Crystal record: Hf2Ta3MoC6 (P2/m)

This crystal was built from Hf2Ta3NbC6 (P2/m; itself made from HfC by substitution) by replacing Nb by Mo.

Method
r2SCAN: meta-GGA DFT (VASP), gave the structure
PBEsol: plane-wave DFT (Quantum ESPRESSO), relaxed for itself
PET-OMat-S: machine-learned potential, relaxed for itself

Computing times, on virtual CPUs of a shared Intel Xeon server
Method | k-points | One run
r2SCAN (VASP) | 5×9×4 | not given
r2SCAN (GPAW) | 5×9×4 | 4.3 min on 8 CPUs
PBEsol (Quantum ESPRESSO) | 5×9×4 | not given
rSCAN (GPAW) | 5×9×4 | 4.7 min on 8 CPUs
PET-OMat-S | n/a | under 1 s on 1 CPU
One run is the wall time to compute the 12-atom cell from scratch, at fixed geometry with those k-points, plus any analysis of its bands, orbitals and charges, which differs between methods.

The formation energy's elemental references include diamond-cubic C. The density of states is a broadened average over interpolated bands, and can be 20% or more from the value at the Fermi level itself.

Properties
Property | Method and value
Formation energy (eV/atom) | r2SCAN gives −0.765, PBEsol gives −0.689, PET-OMat-S gives −0.666
Volume per atom (Å³) | r2SCAN gives 11.39, PBEsol gives 11.18, PET-OMat-S gives 11.47
Bulk modulus (GPa) | PET-OMat-S gives 288
Density of states within 0.4 eV of E_F (states/eV per atom) | r2SCAN gives 0.29, PBEsol gives 0.31

It has no band gap in r2SCAN, and the states at the Fermi level are mainly Mo d and Ta d.

Stability
At 0 K, PET-OMat-S finds it unstable, with imaginary vibration in a supercell of 24 atoms (down to 107i cm⁻¹).

Structure
Monoclinic, P2/m (No. 10), with a = 5.525 Å, b = 3.187 Å, c = 7.766 Å, β = 90.1°
C 1d (1/2, 0, 0), 1b (0, 1/2, 0), 2m (0.159, 0, 0.337), 2n (0.327, 1/2, 0.664)
Mo 1g (1/2, 0, 1/2)
Hf 2n (0.334, 1/2, 0.174)
Ta 2m (0.168, 0, 0.831), 1f (0, 1/2, 1/2)